TaAlW5Mo (R3m)

This crystal was modelled from TaNbW5Mo (R3m; itself made from TaW3 by substitution) by replacing Nb by Al.

r2SCAN: meta-GGA DFT (VASP), gave the structure
PET-OMat-S: machine-learned potential, relaxed for itself

Computing times, on virtual CPUs of a shared Intel Xeon server
Method | k-points | One run
r2SCAN (VASP) | 9×9×9 | 2.2 min on 6 CPUs
LAK (VASP) | 9×9×9 | 6.1 min on 2 CPUs
PET-OMat-S | n/a | under 1 s on 1 CPU
One run is the wall time to compute the 8-atom cell from scratch, at fixed geometry with those k-points, plus any analysis of its bands, orbitals and charges, which differs between methods.

The density of states is a broadened average over interpolated bands, and can be 20% or more from the value at the Fermi level itself.

Formation energy (eV/atom): r2SCAN gives 0.010, PET-OMat-S gives 0.014
Volume per atom (Å³): r2SCAN gives 16.00, PET-OMat-S gives 16.20
Bulk modulus (GPa): PET-OMat-S gives 247
Density of states at E_F (states/eV per atom): r2SCAN gives 0.62

It has no band gap in r2SCAN, and the states at the Fermi level are mainly W d.

At 0 K, PET-OMat-S finds no imaginary vibration in a supercell of 64 atoms.

The crystal is trigonal (R3m). Its primitive cell in extended XYZ format, in Å:
8
Lattice="-2.2452 -3.8888 0 -4.4904 0 0 2.2452 1.2963 -7.3323" pbc="T T T"
Al 0 0 -5.527
Mo -2.245 -1.296 -3.713
Ta -4.49 -2.593 -7.262
W -2.245 -1.296 -6.432
W -4.49 -2.593 -4.507
W 0 0 -2.746
W -2.245 -1.296 -0.979
W -4.49 -2.593 -1.83